Computed properties of Li3ScAs2Mo2O14 (P-1)

This crystal was derived from Li3AlAs2Mo2O14 (P-1) by replacing Al by Sc.

How was it computed?
VASP relaxed the cell in PBE, with PBE PAW potentials (Li_sv, O, Sc_sv, As, Mo_sv), a 520 eV cutoff, Gaussian smearing of 0.02 eV. That geometry also served for the hybrid r2SCAN0 (VASP). A copy was also relaxed with the machine-learned potential MACE-MPA-0.

Computing times, on virtual CPUs of a shared server
Method | k-points | One run
PBE (VASP) | 4×4×2 | 5.9 min on 2 CPUs
r2SCAN0 (VASP) | 2×2×1 | 6.9 min on 2 CPUs
MACE-MPA-0 | n/a | 1.4 s on 1 CPU
One run is the wall time to compute the 22-atom cell from scratch, at fixed geometry with those k-points, plus any analysis of its bands, orbitals and charges, which differs between methods.

Where are the atoms?
The crystal is triclinic, P-1 (No. 2), with a = 5.402 Å, b = 5.534 Å, c = 9.956 Å, α = 96.3°, β = 102.3°, γ = 107.3°. Its sites are Li 2i (0.170, 0.366, 0.789), 1g (0, 1/2, 1/2); O 2i (0.456, 0.314, 0.127), 2i (0.900, 0.204, 0.052), 2i (0.673, 0.164, 0.465), 2i (0.441, 0.142, 0.808), 2i (0.170, 0.509, 0.300), 2i (0.143, 0.980, 0.270), 2i (0.273, 0.322, 0.584); Sc 1d (1/2, 0, 0); As 2i (0.171, 0.238, 0.187); Mo 2i (0.497, 0.162, 0.639).

What does the calculation predict?
Property | Method and value
Band gap (eV) | PBE gives 2.90, r2SCAN0 gives 5.45
Formation energy (eV/atom) | PBE gives −2.015
Volume per atom (Å³) | PBE gives 12.40, MACE-MPA-0 gives 12.53
Bulk modulus (GPa) | MACE-MPA-0 gives 67

In PBE the valence edge is mainly O p; the conduction edge is mainly Mo d and O p. r2SCAN in the program VASP has no result, as its relaxation didn't settle in 14 steps.

What is known of its stability?
At 0 K, MACE-MPA-0 finds no imaginary vibration in a supercell of 44 atoms.